Sr4AsP (Cmcm)

This crystal was modelled from Sr2Sb (I4/mmm) by replacing 50% of the Sb by As in an ordered pattern, then replacing Sb by P.

Structure relaxed by r2SCAN in our DFT code. Relaxed separately: the hybrid HSE06 (our DFT code) and PBEsol (our DFT code).

Computing times, on virtual CPUs of a shared AMD EPYC server
Method | k-points | One run
r2SCAN (our DFT code) | 4×4×4 | 72 s on 1 CPU
r2SCAN (VASP) | 4×4×4 | not given
PBEsol (our DFT code) | 4×4×4 | 44 s on 1 CPU
r2SCAN+SOC (our DFT code) | 4×4×4 | 78 s on 2 CPUs
OFR2 (VASP) | 4×4×4 | not given
PBEsol0 (our DFT code) | 3×3×3 | 66 s on 2 CPUs
HSE06 (our DFT code) | 3×3×3 | 60 s on 2 CPUs
One run is the wall time to compute the 12-atom cell from scratch, at fixed geometry with those k-points, plus any analysis of its bands, orbitals and charges, which differs between methods. Semilocal runs correct the energies, forces and stresses of PBEsol0 (our DFT code) and HSE06 (our DFT code) for a coarse k-mesh, and a single run's time leaves them out.

The formation energy's elemental references include orthorhombic P.

The crystal is orthorhombic (Cmcm). Its primitive cell in JSON:
{"lattice_angstrom": [[-4.7981, 4.7981, 0.0], [-4.7956, -4.7956, 0.0], [2.3978, 2.3978, 8.3446]], "species": ["Sr", "Sr", "Sr", "Sr", "Sr", "Sr", "Sr", "Sr", "As", "As", "P", "P"], "fractional": [[0.75, 0.25, 0.0], [0.25, 0.75, 0.0], [0.25, 0.25, 0.0], [0.75, 0.75, 0.0], [0.0, 0.18, 0.36], [0.5, 0.6834, 0.3669], [0.5, 0.32, 0.64], [0.0, 0.8166, 0.6331], [0.0, 0.3654, 0.7308], [0.5, 0.1346, 0.2692], [0.5, 0.8677, 0.7354], [0.0, 0.6323, 0.2646]]}

Property | Method and value
Formation energy (eV/atom) | r2SCAN gives −1.002, HSE06 gives −0.912, PBEsol gives −0.850
Volume per atom (Å³) | r2SCAN gives 32.00, HSE06 gives 32.11, PBEsol gives 30.61
Bulk modulus (GPa) | PBEsol gives 34
Shear modulus (GPa) | PBEsol gives 25
Debye temperature from elasticity (K) | PBEsol gives 258

It has no band gap in r2SCAN. It has none in HSE06 either.

At 0 K, r2SCAN finds a vibration that is very soft or unstable.